Relaxed structures: SnGeTe2

Biaxial strain was applied to SnGeTe2 in the (001) plane. Positive strain is tensile. The atoms and the rest of the lattice relaxed, so that the only stress is the imposed one.

SnGeTe2 (P4/mmm), unstable to distortion according to a learned potential, relaxed in AM05 (VASP):
{"group": "P4/mmm", "cell": {"a": 4.325, "c": 6.12}, "sites": [["Ge", "1a", 0, 0, 0], ["Sn", "1d", 0.5, 0.5, 0.5], ["Te", "1b", 0, 0, 0.5], ["Te", "1c", 0.5, 0.5, 0]]}

SnGeTe2 (P4/mmm), unstable to distortion according to a learned potential, relaxed in vdW-DF2 (SIESTA):
{"group": "P4/mmm", "cell": {"a": 4.619, "c": 6.529}, "sites": [["Ge", "1a", 0, 0, 0], ["Sn", "1d", 0.5, 0.5, 0.5], ["Te", "1b", 0, 0, 0.5], ["Te", "1c", 0.5, 0.5, 0]]}

SnGeTe2 (P4/mmm), +1% biaxial strain in the (001) plane, relaxed in r2SCAN (VASP):
{"group": "P4/mmm", "cell": {"a": 4.415, "c": 6.179}, "sites": [["Ge", "1a", 0, 0, 0], ["Sn", "1d", 0.5, 0.5, 0.5], ["Te", "1b", 0, 0, 0.5], ["Te", "1c", 0.5, 0.5, 0]]}

SnGeTe2 (P4/mmm), +1% biaxial strain in the (001) plane, relaxed in PBE (Quantum ESPRESSO):
{"group": "P4/mmm", "cell": {"a": 4.443, "c": 6.222}, "sites": [["Ge", "1a", 0, 0, 0], ["Sn", "1d", 0.5, 0.5, 0.5], ["Te", "1b", 0, 0, 0.5], ["Te", "1c", 0.5, 0.5, 0]]}

SnGeTe2 (P4/mmm), +1% biaxial strain in the (001) plane, relaxed in AM05 (VASP):
{"group": "P4/mmm", "cell": {"a": 4.368, "c": 6.121}, "sites": [["Ge", "1a", 0, 0, 0], ["Sn", "1d", 0.5, 0.5, 0.5], ["Te", "1b", 0, 0, 0.5], ["Te", "1c", 0.5, 0.5, 0]]}

SnGeTe2 (P4/mmm), +1% biaxial strain in the (001) plane, relaxed in vdW-DF2 (SIESTA):
{"group": "P4/mmm", "cell": {"a": 4.666, "c": 6.524}, "sites": [["Ge", "1a", 0, 0, 0], ["Sn", "1d", 0.5, 0.5, 0.5], ["Te", "1b", 0, 0, 0.5], ["Te", "1c", 0.5, 0.5, 0]]}

SnGeTe2 (P4/mmm), +2% biaxial strain in the (001) plane, relaxed in r2SCAN (VASP):
{"group": "P4/mmm", "cell": {"a": 4.459, "c": 6.178}, "sites": [["Ge", "1a", 0, 0, 0], ["Sn", "1d", 0.5, 0.5, 0.5], ["Te", "1b", 0, 0, 0.5], ["Te", "1c", 0.5, 0.5, 0]]}

SnGeTe2 (P4/mmm), +2% biaxial strain in the (001) plane, relaxed in PBE (Quantum ESPRESSO):
{"group": "P4/mmm", "cell": {"a": 4.487, "c": 6.219}, "sites": [["Ge", "1a", 0, 0, 0], ["Sn", "1d", 0.5, 0.5, 0.5], ["Te", "1b", 0, 0, 0.5], ["Te", "1c", 0.5, 0.5, 0]]}

SnGeTe2 (P4/mmm), +2% biaxial strain in the (001) plane, relaxed in AM05 (VASP):
{"group": "P4/mmm", "cell": {"a": 4.412, "c": 6.12}, "sites": [["Ge", "1a", 0, 0, 0], ["Sn", "1d", 0.5, 0.5, 0.5], ["Te", "1b", 0, 0, 0.5], ["Te", "1c", 0.5, 0.5, 0]]}

SnGeTe2 (P4/mmm), +2% biaxial strain in the (001) plane, relaxed in vdW-DF2 (SIESTA):
{"group": "P4/mmm", "cell": {"a": 4.712, "c": 6.518}, "sites": [["Ge", "1a", 0, 0, 0], ["Sn", "1d", 0.5, 0.5, 0.5], ["Te", "1b", 0, 0, 0.5], ["Te", "1c", 0.5, 0.5, 0]]}

SnGeTe2 (P4/mmm), +3% biaxial strain in the (001) plane, relaxed in r2SCAN (VASP):
{"group": "P4/mmm", "cell": {"a": 4.503, "c": 6.175}, "sites": [["Ge", "1a", 0, 0, 0], ["Sn", "1d", 0.5, 0.5, 0.5], ["Te", "1b", 0, 0, 0.5], ["Te", "1c", 0.5, 0.5, 0]]}

SnGeTe2 (P4/mmm), +3% biaxial strain in the (001) plane, relaxed in PBE (Quantum ESPRESSO):
{"group": "P4/mmm", "cell": {"a": 4.531, "c": 6.216}, "sites": [["Ge", "1a", 0, 0, 0], ["Sn", "1d", 0.5, 0.5, 0.5], ["Te", "1b", 0, 0, 0.5], ["Te", "1c", 0.5, 0.5, 0]]}

SnGeTe2 (P4/mmm), +3% biaxial strain in the (001) plane, relaxed in AM05 (VASP):
{"group": "P4/mmm", "cell": {"a": 4.455, "c": 6.118}, "sites": [["Ge", "1a", 0, 0, 0], ["Sn", "1d", 0.5, 0.5, 0.5], ["Te", "1b", 0, 0, 0.5], ["Te", "1c", 0.5, 0.5, 0]]}

SnGeTe2 (P4/mmm), +3% biaxial strain in the (001) plane, relaxed in SCAN (GPAW):
{"group": "P4/mmm", "cell": {"a": 4.47, "c": 6.137}, "sites": [["Ge", "1a", 0, 0, 0], ["Sn", "1d", 0.5, 0.5, 0.5], ["Te", "1b", 0, 0, 0.5], ["Te", "1c", 0.5, 0.5, 0]]}

SnGeTe2 (P4/mmm), +3% biaxial strain in the (001) plane, relaxed in vdW-DF2 (SIESTA):
{"group": "P4/mmm", "cell": {"a": 4.758, "c": 6.501}, "sites": [["Ge", "1a", 0, 0, 0], ["Sn", "1d", 0.5, 0.5, 0.5], ["Te", "1b", 0, 0, 0.5], ["Te", "1c", 0.5, 0.5, 0]]}

SnGeTe2 (P4/mmm), +3% biaxial strain in the (001) plane, other dimensions held, relaxed in r2SCAN (VASP):
{"group": "P4/mmm", "cell": {"a": 4.503, "c": 6.181}, "sites": [["Ge", "1a", 0, 0, 0], ["Sn", "1d", 0.5, 0.5, 0.5], ["Te", "1b", 0, 0, 0.5], ["Te", "1c", 0.5, 0.5, 0]]}

SnGeTe2 (P4/mmm), +3% biaxial strain in the (001) plane, other dimensions held, relaxed in PBE (Quantum ESPRESSO):
{"group": "P4/mmm", "cell": {"a": 4.531, "c": 6.224}, "sites": [["Ge", "1a", 0, 0, 0], ["Sn", "1d", 0.5, 0.5, 0.5], ["Te", "1b", 0, 0, 0.5], ["Te", "1c", 0.5, 0.5, 0]]}

SnGeTe2 (P4/mmm), +3% biaxial strain in the (001) plane, other dimensions held, relaxed in AM05 (VASP):
{"group": "P4/mmm", "cell": {"a": 4.455, "c": 6.12}, "sites": [["Ge", "1a", 0, 0, 0], ["Sn", "1d", 0.5, 0.5, 0.5], ["Te", "1b", 0, 0, 0.5], ["Te", "1c", 0.5, 0.5, 0]]}

SnGeTe2 (P4/mmm), +3% biaxial strain in the (001) plane, other dimensions held, relaxed in vdW-DF2 (SIESTA):
{"group": "P4/mmm", "cell": {"a": 4.758, "c": 6.529}, "sites": [["Ge", "1a", 0, 0, 0], ["Sn", "1d", 0.5, 0.5, 0.5], ["Te", "1b", 0, 0, 0.5], ["Te", "1c", 0.5, 0.5, 0]]}
